Relaxed structures: YNbO4

Hydrostatic pressure was applied to YNbO4. The atoms and the lattice relaxed at each pressure.

YNbO4 (I41/a), at 2 GPa, relaxed in r2SCAN (VASP):
{"group": "I4_1/a", "origin": 2, "cell": {"a": 5.179, "c": 10.91}, "sites": [["Nb", "4a", 0, 0.25, 0.125], ["O", "16f", 0.1797, 0.4991, 0.2156], ["Y", "4b", 0, 0.25, 0.625]]}

YNbO4 (I41/a), at 2 GPa, relaxed in PBEsol (VASP):
{"group": "I4_1/a", "origin": 2, "cell": {"a": 5.149, "c": 10.808}, "sites": [["Nb", "4a", 0, 0.25, 0.125], ["O", "16f", 0.1826, 0.4985, 0.2168], ["Y", "4b", 0, 0.25, 0.625]]}

YNbO4 (I41/a), at 2 GPa, relaxed in HSE06 (VASP):
{"group": "I4_1/a", "origin": 2, "cell": {"a": 5.165, "c": 10.899}, "sites": [["Nb", "4a", 0, 0.25, 0.125], ["O", "16f", 0.1777, 0.4992, 0.2149], ["Y", "4b", 0, 0.25, 0.625]]}

YNbO4 (I41/a), at 4 GPa, relaxed in r2SCAN (VASP):
{"group": "I4_1/a", "origin": 2, "cell": {"a": 5.16, "c": 10.845}, "sites": [["Nb", "4a", 0, 0.25, 0.125], ["O", "16f", 0.1817, 0.4983, 0.2163], ["Y", "4b", 0, 0.25, 0.625]]}

YNbO4 (I41/a), at 4 GPa, relaxed in PBEsol (VASP):
{"group": "I4_1/a", "origin": 2, "cell": {"a": 5.131, "c": 10.738}, "sites": [["Nb", "4a", 0, 0.25, 0.125], ["O", "16f", 0.1848, 0.4976, 0.2177], ["Y", "4b", 0, 0.25, 0.625]]}

YNbO4 (I41/a), at 4 GPa, relaxed in HSE06 (VASP):
{"group": "I4_1/a", "origin": 2, "cell": {"a": 5.146, "c": 10.831}, "sites": [["Nb", "4a", 0, 0.25, 0.125], ["O", "16f", 0.1798, 0.4985, 0.2156], ["Y", "4b", 0, 0.25, 0.625]]}

YNbO4 (I41/a), at 8 GPa, relaxed in r2SCAN (VASP):
{"group": "I4_1/a", "origin": 2, "cell": {"a": 5.126, "c": 10.721}, "sites": [["Nb", "4a", 0, 0.25, 0.125], ["O", "16f", 0.1855, 0.4968, 0.2178], ["Y", "4b", 0, 0.25, 0.625]]}

YNbO4 (I41/a), at 8 GPa, relaxed in PBEsol (VASP):
{"group": "I4_1/a", "origin": 2, "cell": {"a": 5.096, "c": 10.611}, "sites": [["Nb", "4a", 0, 0.25, 0.125], ["O", "16f", 0.1889, 0.4958, 0.2193], ["Y", "4b", 0, 0.25, 0.625]]}

YNbO4 (I41/a), at 8 GPa, relaxed in HSE06 (VASP):
{"group": "I4_1/a", "origin": 2, "cell": {"a": 5.111, "c": 10.703}, "sites": [["Nb", "4a", 0, 0.25, 0.125], ["O", "16f", 0.1837, 0.4969, 0.2171], ["Y", "4b", 0, 0.25, 0.625]]}
